Relaxed structures: GaAlN2

In GaAlN2, every N atom was replaced by P or As. Each began in the structure of GaAlN2, and the atoms and the lattice relaxed within its symmetry.

GaAlP2 (P3m1), relaxed in PBE (VASP):
{"group": "P3m1", "cell": {"a": 3.884, "c": 25.555}, "sites": [["Al", "1a", 0, 0, 0.1248], ["Al", "1c", "2/3", "1/3", 0], ["Al", "1c", "2/3", "1/3", 0.4999], ["Al", "1c", "2/3", "1/3", 0.7499], ["Ga", "1a", 0, 0, 0.3752], ["Ga", "1a", 0, 0, 0.6253], ["Ga", "1a", 0, 0, 0.8753], ["Ga", "1c", "2/3", "1/3", 0.2501], ["P", "1a", 0, 0, 0.2184], ["P", "1a", 0, 0, 0.4689], ["P", "1a", 0, 0, 0.719], ["P", "1a", 0, 0, 0.969], ["P", "1c", "2/3", "1/3", 0.0936], ["P", "1c", "2/3", "1/3", 0.3437], ["P", "1c", "2/3", "1/3", 0.5935], ["P", "1c", "2/3", "1/3", 0.8435]]}

GaAlAs2 (P3m1), relaxed in PBE (VASP):
{"group": "P3m1", "cell": {"a": 4.049, "c": 26.651}, "sites": [["Al", "1a", 0, 0, 0.1246], ["Al", "1c", "2/3", "1/3", 0], ["Al", "1c", "2/3", "1/3", 0.4999], ["Al", "1c", "2/3", "1/3", 0.7499], ["As", "1a", 0, 0, 0.2182], ["As", "1a", 0, 0, 0.469], ["As", "1a", 0, 0, 0.7191], ["As", "1a", 0, 0, 0.9691], ["As", "1c", "2/3", "1/3", 0.0935], ["As", "1c", "2/3", "1/3", 0.3437], ["As", "1c", "2/3", "1/3", 0.5935], ["As", "1c", "2/3", "1/3", 0.8435], ["Ga", "1a", 0, 0, 0.3753], ["Ga", "1a", 0, 0, 0.6254], ["Ga", "1a", 0, 0, 0.8754], ["Ga", "1c", "2/3", "1/3", 0.25]]}
